Computed properties of Tl2Cu2HfS4 (C2/m)

The starting structure is a calculated one, made by putting other elements into a structure from the Materials Project or the Crystallography Open Database and relaxing it with the learned potential PET-OMat.

We optimised the atoms and lattice with plane-wave r2SCAN in VASP, keeping the symmetry. We then ran the hybrid HSE06 (VASP) on the result. For comparison we relaxed it with PBEsol (Quantum ESPRESSO) and the machine-learned potential PET-MAD-S 1.6.

Computing times, on virtual CPUs of a shared Intel Xeon server
Method | k-points | One run
r2SCAN (VASP) | 7×7×4 | not given
r2SCAN (GPAW) | 7×7×4 | 7.2 min on 8 CPUs
PBEsol (Quantum ESPRESSO) | 7×7×4 | not given
HSE06 (VASP) | 4×4×2 | not given
PET-MAD-S 1.6 | n/a | under 1 s on 1 CPU
One run is the wall time to compute the 9-atom cell from scratch, at fixed geometry with those k-points, plus any analysis of its bands, orbitals and charges, which differs between methods.

Spin-orbit coupling is left out of the properties listed below, though the crystal holds Tl. The formation energy's elemental references include the S8 molecule.

data_Tl2Cu2HfS4
_symmetry_space_group_name_H-M 'C2/m'
_symmetry_Int_Tables_number 12
_cell_length_a 13.833
_cell_length_b 3.759
_cell_length_c 7.691
_cell_angle_alpha 90
_cell_angle_beta 108.85
_cell_angle_gamma 90
loop_
_atom_site_label
_atom_site_fract_x
_atom_site_fract_y
_atom_site_fract_z
S1 0.1931 0 0.1718
S2 0.4828 0 0.217
Cu1 0.3192 0 0.016
Hf1 0 0 0
Tl1 0.1409 0 0.5718

Hf has 6 S at 2.57 to 2.58 Å.

Band gap (eV): r2SCAN gives 0.60, HSE06 gives 1.20, PBEsol gives 0.32
Formation energy (eV/atom): r2SCAN gives −0.907, PBEsol gives −0.790, PET-MAD-S 1.6 gives −0.915
Volume per atom (Å³): r2SCAN gives 21.02, PBEsol gives 20.09, PET-MAD-S 1.6 gives 21.17
Bulk modulus (GPa): PET-MAD-S 1.6 gives 43

In r2SCAN the gap is direct; the valence edge is mainly Cu d and S p; the conduction edge is mainly Hf d.

At 0 K, PET-MAD-S 1.6 finds no imaginary vibration in a supercell of 18 atoms.